Relaxed structures: In5P3Sb2

One point defect at a time was put into In5P3Sb2: Sb-on-P antisite (site 1 of 2); In vacancy (site 2 of 3); Sb vacancy. The perfect cell has 30 atoms. Its lattice was held, and the atoms relaxed.

A neutral Sb-on-P antisite (site 1 of 2) in In5P3Sb2 (C2), 30-atom cell, relaxed in r2SCAN:
30
Lattice="-6.8838 0 6.8519 -6.9059 0 -6.874 -0.0111 -9.2442 -6.8629" pbc="T T T"
In -5.423 -9.128 -9.685
Sb -7.666 -7.675 -8.888
P -11.662 -7.707 -7.556
P -4.76 -4.625 -7.546
In -6.86 -5.918 -6.857
P -2.122 -7.682 -6.199
P -8.987 -4.653 -6.2
In -10.9 -6.258 -5.577
In -4.076 -3.21 -5.509
Sb -6.231 -1.534 -4.901
Sb -6.183 -7.695 -4.807
In -1.539 -6.174 -4.222
In -8.443 -3.097 -4.22
P -10.34 -7.665 -3.496
P -3.452 -4.667 -3.475
P -10.304 -1.551 -3.388
In -12.221 -3.083 -2.675
In -5.364 -6.156 -2.635
Sb -7.646 -4.643 -2.032
In -9.799 -6.3 -1.37
In -2.738 -3.329 -1.409
In -9.774 -0.127 -1.318
Sb -4.755 -1.547 -0.696
In -6.904 -8.97 -0.052
In -7.065 -2.887 0.054
P -9.115 -1.54 0.71
In -3.94 -0.04 1.486
Sb -6.164 -4.636 2.04
In -8.444 -0.002 2.644
Sb -7.569 -1.542 4.791

A neutral Sb-on-P antisite (site 1 of 2) in In5P3Sb2 (C2), 30-atom cell, relaxed in PBEsol:
30
Lattice="-6.8477 0 6.8124 -6.8686 0 -6.8334 -0.0105 -9.1967 -6.8229" pbc="T T T"
In -5.395 -9.079 -9.632
Sb -7.626 -7.635 -8.831
P -11.596 -7.669 -7.513
P -4.73 -4.6 -7.504
In -6.819 -5.881 -6.815
P -2.112 -7.642 -6.163
P -8.937 -4.631 -6.161
In -10.839 -6.227 -5.546
In -4.054 -3.196 -5.475
Sb -6.2 -1.527 -4.877
Sb -6.15 -7.66 -4.782
In -1.529 -6.143 -4.198
In -8.399 -3.084 -4.192
P -10.285 -7.622 -3.476
P -3.434 -4.645 -3.456
P -10.247 -1.544 -3.367
In -12.155 -3.065 -2.659
In -5.333 -6.127 -2.621
Sb -7.603 -4.62 -2.014
In -9.749 -6.269 -1.362
In -2.723 -3.318 -1.402
In -9.723 -0.13 -1.308
Sb -4.727 -1.54 -0.696
In -6.868 -8.915 -0.052
In -7.03 -2.862 0.057
P -9.072 -1.531 0.711
In -3.916 -0.044 1.479
Sb -6.13 -4.611 2.025
In -8.403 -0.002 2.632
Sb -7.53 -1.535 4.769

A neutral In vacancy (site 2 of 3) in In5P3Sb2 (C2), 30-atom cell, relaxed in r2SCAN:
29
Lattice="-6.8838 0 6.8519 -6.9059 0 -6.874 -0.0111 -9.2442 -6.8629" pbc="T T T"
Sb -7.328 -8.133 -9.193
P -11.611 -7.697 -7.584
P -4.768 -4.54 -7.49
In -6.8 -6.006 -6.932
P -2.217 -7.697 -6.268
P -8.925 -4.642 -6.26
In -10.838 -6.273 -5.539
In -3.954 -3.159 -5.393
Sb -6.205 -7.785 -4.853
In -8.333 -2.987 -4.267
Sb -6.173 -0.993 -4.316
In -1.566 -6.303 -4.205
In -8.577 -9.18 -4.14
P -10.574 -7.754 -3.472
P -10.384 -1.604 -3.51
P -3.42 -4.663 -3.372
In -5.394 -6.172 -2.675
In -12.308 -3.1 -2.691
Sb -7.645 -4.595 -2.055
In -9.853 -6.308 -1.463
In -9.747 -0.142 -1.461
In -2.96 -3.149 -1.28
P -4.852 -1.497 -0.836
In -6.872 -2.803 0.015
In -6.878 -8.944 0.103
P -9.046 -1.49 0.683
In -4.046 -0.223 1.219
Sb -6.2 -4.686 2.01
Sb -7.615 -1.506 4.899

A neutral In vacancy (site 2 of 3) in In5P3Sb2 (C2), 30-atom cell, relaxed in PBEsol:
29
Lattice="-6.8477 0 6.8124 -6.8686 0 -6.8334 -0.0105 -9.1967 -6.8229" pbc="T T T"
Sb -7.227 -8.089 -9.099
P -11.546 -7.661 -7.538
P -4.735 -4.522 -7.447
In -6.783 -5.951 -6.898
P -2.194 -7.668 -6.217
P -8.895 -4.602 -6.213
In -10.781 -6.252 -5.495
In -3.958 -3.131 -5.355
Sb -6.191 -7.741 -4.83
In -8.254 -2.95 -4.252
Sb -6.052 -0.99 -4.255
In -8.551 -9.137 -4.114
In -1.548 -6.286 -4.147
P -10.313 -1.583 -3.504
P -10.593 -7.77 -3.442
P -3.399 -4.641 -3.35
In -5.367 -6.137 -2.656
In -12.222 -3.086 -2.68
Sb -7.625 -4.582 -2.048
In -9.818 -6.306 -1.455
In -9.673 -0.121 -1.461
In -2.964 -3.124 -1.276
P -4.858 -1.446 -0.902
In -6.838 -2.78 0
In -6.823 -8.918 0.127
P -9.002 -1.482 0.671
In -4.039 -0.22 1.191
Sb -6.17 -4.659 1.987
Sb -7.569 -1.504 4.875

A neutral Sb vacancy in In5P3Sb2 (C2), 30-atom cell, relaxed in r2SCAN:
29
Lattice="-6.8838 0 6.8519 -6.9059 0 -6.874 -0.0111 -9.2442 -6.8629" pbc="T T T"
In -9.637 -9.096 -8.476
P -11.677 -7.664 -7.632
P -4.789 -4.62 -7.55
In -7.04 -5.961 -7.317
P -9.072 -4.673 -6.249
P -2.074 -7.642 -5.932
In -11.019 -6.244 -5.552
In -3.939 -3.203 -5.556
Sb -6.245 -7.615 -5.066
Sb -6.201 -1.558 -4.896
In -8.416 -9.224 -4.272
In -8.479 -3.128 -4.258
P -10.338 -1.524 -3.505
P -10.337 -7.659 -3.385
In -1.491 -6.504 -3.432
P -3.398 -4.662 -3.424
In -5.407 -6.117 -2.762
In -12.214 -3.069 -2.683
In -5.047 -0.257 -2.742
Sb -7.653 -4.611 -2.033
In -2.917 -3.211 -1.348
In -9.751 -6.285 -1.183
P -4.805 -1.578 -0.6
In -6.915 -8.911 -0.024
In -6.978 -2.869 0.075
P -9.045 -1.398 0.52
In -4.001 -0.056 1.333
Sb -6.332 -4.727 2.166
Sb -7.615 -1.518 4.821

A neutral Sb vacancy in In5P3Sb2 (C2), 30-atom cell, relaxed in PBEsol:
29
Lattice="-6.8477 0 6.8124 -6.8686 0 -6.8334 -0.0105 -9.1967 -6.8229" pbc="T T T"
In -9.574 -9.042 -8.426
P -11.608 -7.622 -7.593
P -4.771 -4.606 -7.505
In -7.015 -5.943 -7.296
P -9.024 -4.658 -6.217
P -2.055 -7.592 -5.878
In -10.966 -6.209 -5.516
In -3.908 -3.19 -5.528
Sb -6.215 -7.571 -5.044
Sb -6.163 -1.555 -4.88
In -8.376 -9.177 -4.241
In -8.431 -3.115 -4.241
P -10.275 -1.513 -3.481
P -10.279 -7.612 -3.363
In -1.485 -6.49 -3.39
P -3.368 -4.642 -3.411
In -5.375 -6.08 -2.75
In -12.141 -3.055 -2.666
In -5.031 -0.249 -2.724
Sb -7.612 -4.584 -2.017
In -2.908 -3.196 -1.343
In -9.699 -6.255 -1.17
P -4.778 -1.57 -0.588
In -6.877 -8.855 -0.026
In -6.941 -2.846 0.083
P -9.001 -1.383 0.514
In -3.975 -0.052 1.328
Sb -6.319 -4.71 2.16
Sb -7.573 -1.515 4.798
